Relaxed structures: SiGe

Biaxial strain was applied to SiGe in the (0001) plane. Positive strain is tensile. The atoms and the rest of the lattice relaxed, so that the only stress is the imposed one.

SiGe (P63mc), relaxed in vdW-DF-cx (VASP):
{"group": "P6_3mc", "cell": {"a": 3.929, "c": 6.497}, "sites": [["Ge", "2b", "1/3", "2/3", 0.0006], ["Si", "2b", "1/3", "2/3", 0.3744]]}

SiGe (P63mc), +1.2% biaxial strain in the (0001) plane, relaxed in r2SCAN (VASP):
{"group": "P6_3mc", "cell": {"a": 3.95, "c": 6.434}, "sites": [["Ge", "2b", "1/3", "2/3", 0.9996], ["Si", "2b", "1/3", "2/3", 0.3754]]}

SiGe (P63mc), +1.2% biaxial strain in the (0001) plane, relaxed in PBEsol (GPAW):
{"group": "P6_3mc", "cell": {"a": 3.96, "c": 6.439}, "sites": [["Ge", "2b", "1/3", "2/3", 0.9994], ["Si", "2b", "1/3", "2/3", 0.3756]]}

SiGe (P63mc), +1.2% biaxial strain in the (0001) plane, relaxed in vdW-DF-cx (VASP):
{"group": "P6_3mc", "cell": {"a": 3.976, "c": 6.474}, "sites": [["Ge", "2b", "1/3", "2/3", 0.9996], ["Si", "2b", "1/3", "2/3", 0.3754]]}

SiGe (P63mc), +1.2% biaxial strain in the (0001) plane, relaxed in LDA (CP2K):
{"group": "P6_3mc", "cell": {"a": 3.905, "c": 6.36}, "sites": [["Ge", "2b", "1/3", "2/3", 0.9996], ["Si", "2b", "1/3", "2/3", 0.3754]]}

SiGe (P63mc), +2.4% biaxial strain in the (0001) plane, relaxed in r2SCAN (VASP):
{"group": "P6_3mc", "cell": {"a": 3.997, "c": 6.417}, "sites": [["Ge", "2b", "1/3", "2/3", 0.9988], ["Si", "2b", "1/3", "2/3", 0.3762]]}

SiGe (P63mc), +2.4% biaxial strain in the (0001) plane, relaxed in PBEsol (GPAW):
{"group": "P6_3mc", "cell": {"a": 4.007, "c": 6.416}, "sites": [["Ge", "2b", "1/3", "2/3", 0.9985], ["Si", "2b", "1/3", "2/3", 0.3765]]}

SiGe (P63mc), +2.4% biaxial strain in the (0001) plane, relaxed in vdW-DF-cx (VASP):
{"group": "P6_3mc", "cell": {"a": 4.023, "c": 6.451}, "sites": [["Ge", "2b", "1/3", "2/3", 0.9986], ["Si", "2b", "1/3", "2/3", 0.3764]]}

SiGe (P63mc), +2.4% biaxial strain in the (0001) plane, relaxed in LDA (CP2K):
{"group": "P6_3mc", "cell": {"a": 3.951, "c": 6.342}, "sites": [["Ge", "2b", "1/3", "2/3", 0.9987], ["Si", "2b", "1/3", "2/3", 0.3763]]}

SiGe (P63mc), +3.6% biaxial strain in the (0001) plane, relaxed in r2SCAN (VASP):
{"group": "P6_3mc", "cell": {"a": 4.044, "c": 6.402}, "sites": [["Ge", "2b", "1/3", "2/3", 0.9981], ["Si", "2b", "1/3", "2/3", 0.3769]]}

SiGe (P63mc), +3.6% biaxial strain in the (0001) plane, relaxed in PBEsol (GPAW):
{"group": "P6_3mc", "cell": {"a": 4.054, "c": 6.389}, "sites": [["Ge", "2b", "1/3", "2/3", 0.9974], ["Si", "2b", "1/3", "2/3", 0.3776]]}

SiGe (P63mc), +3.6% biaxial strain in the (0001) plane, relaxed in vdW-DF-cx (VASP):
{"group": "P6_3mc", "cell": {"a": 4.07, "c": 6.426}, "sites": [["Ge", "2b", "1/3", "2/3", 0.9976], ["Si", "2b", "1/3", "2/3", 0.3774]]}

SiGe (P63mc), +3.6% biaxial strain in the (0001) plane, relaxed in MS2 (GPAW):
{"group": "P6_3mc", "cell": {"a": 4.052, "c": 6.393}, "sites": [["Ge", "2b", "1/3", "2/3", 0.9978], ["Si", "2b", "1/3", "2/3", 0.3772]]}

SiGe (P63mc), +3.6% biaxial strain in the (0001) plane, relaxed in LDA (CP2K):
{"group": "P6_3mc", "cell": {"a": 3.997, "c": 6.322}, "sites": [["Ge", "2b", "1/3", "2/3", 0.998], ["Si", "2b", "1/3", "2/3", 0.377]]}

SiGe (P63mc), +3.6% biaxial strain in the (0001) plane, other dimensions held, relaxed in r2SCAN (VASP):
{"group": "P6_3mc", "cell": {"a": 4.044, "c": 6.452}, "sites": [["Ge", "2b", "1/3", "2/3", 0.9986], ["Si", "2b", "1/3", "2/3", 0.3764]]}

SiGe (P63mc), +3.6% biaxial strain in the (0001) plane, other dimensions held, relaxed in PBEsol (GPAW):
{"group": "P6_3mc", "cell": {"a": 4.054, "c": 6.463}, "sites": [["Ge", "2b", "1/3", "2/3", 0.9983], ["Si", "2b", "1/3", "2/3", 0.3767]]}

SiGe (P63mc), +3.6% biaxial strain in the (0001) plane, other dimensions held, relaxed in vdW-DF-cx (VASP):
{"group": "P6_3mc", "cell": {"a": 4.07, "c": 6.497}, "sites": [["Ge", "2b", "1/3", "2/3", 0.9984], ["Si", "2b", "1/3", "2/3", 0.3766]]}

SiGe (P63mc), +3.6% biaxial strain in the (0001) plane, other dimensions held, relaxed in LDA (CP2K):
{"group": "P6_3mc", "cell": {"a": 3.997, "c": 6.381}, "sites": [["Ge", "2b", "1/3", "2/3", 0.9985], ["Si", "2b", "1/3", "2/3", 0.3765]]}
